Crystal record: HoMnGa3 (P4/mmm)

The starting structure is that of TbOsGa3 (Pm-3m), with Tb replaced by Ho, and Os replaced by Mn.

VASP relaxed the atoms and the lattice in PBE, with PBE PAW potentials (Mn_pv, Ga_d, Ho_3), a 520 eV cutoff, Gaussian smearing of 0.1 eV and 4×4×4 k-points along the computed cell's own vectors. The spins are collinear and spin–orbit coupling is left out, so no moment has an orbital part. An atom's moment is the part within a sphere round it, so the atoms' moments needn't add up to the cell's. In a test, such moments on V to Ni lay typically 0.2 to 0.4 μB from measured ordered moments. In a test, a search of spin orders like the one below ended with antiparallel spins for three in four known antiferromagnets, and with parallel ones for seven in eight ferromagnets.

Computing times, on virtual CPUs of a shared server
Method | k-points | Work | Runs | Total CPU time
PBE (VASP) | 4×4×4 | 1 cell of 15 atoms, relaxed | 7 | 1.8 h
A total includes any relaxation, mostly from another method's geometry, and further runs for band edges, spin states, other properties or references, whose cells and meshes can differ.

The relaxed crystal lies within 0.1 Å of the higher symmetry Pm-3m. In a test of crystals so near a higher symmetry, about one in twenty had stopped over 1 meV per atom short of its minimum. The 4f electrons of Ho are frozen in the core, as in Ho³⁺, so no computed moment includes theirs. By Hund's rules the free ion has 10 μB, from spin and orbit together, and a crystal's field can lower that. The PBE formation energy is against the pure elements, each relaxed by the same method, and has no fitted corrections. In a test on known compounds, such values lay typically 0.05 eV per atom from measured enthalpies, and over 0.18 in one case of ten. It doesn't show whether the crystal is stable against other compounds.

The crystal is tetragonal, P4/mmm (No. 123), with a = 6.408 Å, c = 6.483 Å. These and the sites are of the conventional cell, and the computed one has 15 atoms.

Element | Site | Position | Spin moment in PBE, without the 4f electrons of Ho (μB)
Mn | 2e | 0, 1/2, 1/2 | 2.75
Mn | 1c | 1/2, 1/2, 0 | −2.90
Ga | 1a | 0, 0, 0 | 0.00
Ga | 8r | 0.2903, 0.2903, 0.2902 | −0.02
Ho | 2f | 0, 1/2, 0 | −0.06
Ho | 1b | 0, 0, 1/2 | −0.05

Net spin moment of the 15-atom cell, without the 4f electrons of Ho: PBE gives 2.32 μB
Formation energy: PBE gives −0.393 eV/atom
Volume: PBE gives 17.75 Å³ per atom

In PBE the state given has antiparallel spins that don't cancel, and no gap or one of under 0.1 eV. Its spins started with sizes of 4 μB on Mn. The crystal was first relaxed from a start with parallel spins, and one other pattern of signs was then tried at that geometry. That lay 113 meV per atom of Mn below the first state, so it was relaxed in its turn and is the one given. The first had parallel spins, with a net moment of 8.51 μB for this cell. An order that wasn't tried may lie lower. The relaxation kept the symmetry of the atoms and their starting spins. Any distortions of under 0.02 Å were then averaged out. The crystal started in the space group Pm-3m and ended in P4/mmm. That change may belong to this one state at 0 K, and need not be seen in a sample.